Crystal record: LaSc6InN8 (C2/m)

This crystal was derived from YSc6InN8 (C2/m; itself made from YSc3N4 by substitution) by replacing Y by La.

Method
We optimised the atoms and lattice with plane-wave r2SCAN in VASP, keeping the symmetry. We then ran the hybrid PBE0 (VASP) on the result. For comparison we relaxed it with PBEsol (VASP).

Computing times, on virtual CPUs of a shared Intel Xeon server
Method | k-points | One run
r2SCAN (VASP) | 6×6×3 | 5 min on 8 CPUs
PBEsol (VASP) | 6×6×3 | 3.9 min on 4 CPUs
rSCAN (VASP) | 6×6×3 | 3.5 min on 12 CPUs
PBE0 (VASP) | 3×3×2 | 7.6 min on 16 CPUs
One run is the wall time to compute the 16-atom cell from scratch, at fixed geometry with those k-points, plus any analysis of its bands, orbitals and charges, which differs between methods.

Structure
{"space_group": "C2/m (No. 12)", "abc_angstrom": [10.401, 4.693, 9.219], "angles": [90, 116.22, 90], "sites": [["N", "2b", 0, 0.5, 0], ["N", "4i", 0.2613, 0, 0.1284], ["N", "4i", 0.0018, 0, 0.2387], ["N", "4i", 0.2664, 0, 0.6384], ["N", "2d", 0, 0.5, 0.5], ["Sc", "4i", 0.7458, 0, 0.118], ["Sc", "4i", 0.5008, 0, 0.2419], ["Sc", "4i", 0.2468, 0, 0.365], ["La", "2c", 0, 0, 0.5], ["In", "2a", 0, 0, 0]]}

La has 6 N at 2.35 to 2.49 Å; Sc has 6 N at 2.17 to 2.44 Å; In has 6 N at 2.19 to 2.44 Å.

Stability
At 0 K, the machine-learned potential PET-OMat-S+D3(BJ) finds it unstable, with imaginary vibration at the zone centre (down to 196i cm⁻¹).

Properties
Band gap (eV): r2SCAN gives 0.00, PBE0 gives 1.36, PBEsol gives 0.00
Formation energy (eV/atom): r2SCAN gives −1.719, PBEsol gives −1.596
Volume per atom (Å³): r2SCAN gives 12.61, PBEsol gives 12.31

It has no band gap in r2SCAN.